Relaxed structures: HfIrCu

Biaxial strain was applied to HfIrCu in the (010) plane. Positive strain is tensile. Indices refer to the conventional cell of the ordered crystal (Cmcm). The atoms and the rest of the lattice relaxed, so that the only stress is the imposed one.

HfIrCu (Cmcm), relaxed in rev-vdW-DF2 (CP2K):
{"group": "Cmcm", "cell": {"a": 4.214, "b": 9.072, "c": 5.074}, "sites": [["Cu", "4a", 0, 0, 0], ["Hf", "4c", 0, 0.2887, 0.75], ["Ir", "4c", 0, 0.3983, 0.25]]}

HfIrCu (Cmcm), -0.75% biaxial strain in the (010) plane, relaxed in r2SCAN (our DFT code):
{"group": "Cmcm", "cell": {"a": 4.16, "b": 9.174, "c": 5.019}, "sites": [["Cu", "4a", 0, 0, 0], ["Hf", "4c", 0, 0.2877, 0.25], ["Ir", "4c", 0, 0.4004, 0.75]]}

HfIrCu (Cmcm), -0.75% biaxial strain in the (010) plane, relaxed in PBEsol (our DFT code):
{"group": "Cmcm", "cell": {"a": 4.148, "b": 9.111, "c": 4.984}, "sites": [["Cu", "4a", 0, 0, 0], ["Hf", "4c", 0, 0.2875, 0.25], ["Ir", "4c", 0, 0.4015, 0.75]]}

HfIrCu (Cmcm), -0.75% biaxial strain in the (010) plane, relaxed in r2SCAN+rVV10 (our DFT code):
{"group": "Cmcm", "cell": {"a": 4.148, "b": 9.135, "c": 5.001}, "sites": [["Cu", "4a", 0, 0, 0], ["Hf", "4c", 0, 0.2879, 0.25], ["Ir", "4c", 0, 0.4006, 0.75]]}

HfIrCu (Cmcm), -0.75% biaxial strain in the (010) plane, relaxed in HSE06 (our DFT code):
{"group": "Cmcm", "cell": {"a": 4.174, "b": 9.177, "c": 5.039}, "sites": [["Cu", "4a", 0, 0, 0], ["Hf", "4c", 0, 0.2875, 0.25], ["Ir", "4c", 0, 0.3997, 0.75]]}

HfIrCu (Cmcm), -1.5% biaxial strain in the (010) plane, relaxed in r2SCAN (our DFT code):
{"group": "Cmcm", "cell": {"a": 4.128, "b": 9.257, "c": 4.981}, "sites": [["Cu", "4a", 0, 0, 0], ["Hf", "4c", 0, 0.2877, 0.25], ["Ir", "4c", 0, 0.4002, 0.75]]}

HfIrCu (Cmcm), -1.5% biaxial strain in the (010) plane, relaxed in PBEsol (our DFT code):
{"group": "Cmcm", "cell": {"a": 4.116, "b": 9.19, "c": 4.947}, "sites": [["Cu", "4a", 0, 0, 0], ["Hf", "4c", 0, 0.2875, 0.25], ["Ir", "4c", 0, 0.4015, 0.75]]}

HfIrCu (Cmcm), -1.5% biaxial strain in the (010) plane, relaxed in r2SCAN+rVV10 (our DFT code):
{"group": "Cmcm", "cell": {"a": 4.117, "b": 9.217, "c": 4.963}, "sites": [["Cu", "4a", 0, 0, 0], ["Hf", "4c", 0, 0.288, 0.25], ["Ir", "4c", 0, 0.4004, 0.75]]}

HfIrCu (Cmcm), -1.5% biaxial strain in the (010) plane, relaxed in HSE06 (our DFT code):
{"group": "Cmcm", "cell": {"a": 4.143, "b": 9.26, "c": 5.001}, "sites": [["Cu", "4a", 0, 0, 0], ["Hf", "4c", 0, 0.2876, 0.25], ["Ir", "4c", 0, 0.3994, 0.75]]}

HfIrCu (Cmcm), -2.25% biaxial strain in the (010) plane, relaxed in r2SCAN (our DFT code):
{"group": "Cmcm", "cell": {"a": 4.097, "b": 9.345, "c": 4.943}, "sites": [["Cu", "4a", 0, 0, 0], ["Hf", "4c", 0, 0.2877, 0.25], ["Ir", "4c", 0, 0.4, 0.75]]}

HfIrCu (Cmcm), -2.25% biaxial strain in the (010) plane, relaxed in PBEsol (our DFT code):
{"group": "Cmcm", "cell": {"a": 4.085, "b": 9.273, "c": 4.909}, "sites": [["Cu", "4a", 0, 0, 0], ["Hf", "4c", 0, 0.2875, 0.25], ["Ir", "4c", 0, 0.4013, 0.75]]}

HfIrCu (Cmcm), -2.25% biaxial strain in the (010) plane, relaxed in r2SCAN+rVV10 (our DFT code):
{"group": "Cmcm", "cell": {"a": 4.086, "b": 9.302, "c": 4.925}, "sites": [["Cu", "4a", 0, 0, 0], ["Hf", "4c", 0, 0.288, 0.25], ["Ir", "4c", 0, 0.4002, 0.75]]}

HfIrCu (Cmcm), -2.25% biaxial strain in the (010) plane, relaxed in HSE06 (our DFT code):
{"group": "Cmcm", "cell": {"a": 4.111, "b": 9.349, "c": 4.963}, "sites": [["Cu", "4a", 0, 0, 0], ["Hf", "4c", 0, 0.2876, 0.25], ["Ir", "4c", 0, 0.399, 0.75]]}

HfIrCu (Cmcm), -2.25% biaxial strain in the (010) plane, relaxed in rev-vdW-DF2 (CP2K):
{"group": "Cmcm", "cell": {"a": 4.12, "b": 9.325, "c": 4.96}, "sites": [["Cu", "4a", 0, 0, 0], ["Hf", "4c", 0, 0.2883, 0.25], ["Ir", "4c", 0, 0.3981, 0.75]]}

HfIrCu (Cmcm), -2.25% biaxial strain in the (010) plane, other dimensions held, relaxed in r2SCAN (our DFT code):
{"group": "Cmcm", "cell": {"a": 4.097, "b": 9.094, "c": 4.943}, "sites": [["Cu", "4a", 0, 0, 0], ["Hf", "4c", 0, 0.288, 0.25], ["Ir", "4c", 0, 0.4009, 0.75]]}

HfIrCu (Cmcm), -2.25% biaxial strain in the (010) plane, other dimensions held, relaxed in PBEsol (our DFT code):
{"group": "Cmcm", "cell": {"a": 4.085, "b": 9.035, "c": 4.909}, "sites": [["Cu", "4a", 0, 0, 0], ["Hf", "4c", 0, 0.2877, 0.25], ["Ir", "4c", 0, 0.4019, 0.75]]}

HfIrCu (Cmcm), -2.25% biaxial strain in the (010) plane, other dimensions held, relaxed in r2SCAN+rVV10 (our DFT code):
{"group": "Cmcm", "cell": {"a": 4.086, "b": 9.056, "c": 4.925}, "sites": [["Cu", "4a", 0, 0, 0], ["Hf", "4c", 0, 0.2882, 0.25], ["Ir", "4c", 0, 0.401, 0.75]]}

HfIrCu (Cmcm), -2.25% biaxial strain in the (010) plane, other dimensions held, relaxed in HSE06 (our DFT code):
{"group": "Cmcm", "cell": {"a": 4.111, "b": 9.097, "c": 4.963}, "sites": [["Cu", "4a", 0, 0, 0], ["Hf", "4c", 0, 0.2879, 0.25], ["Ir", "4c", 0, 0.4003, 0.75]]}
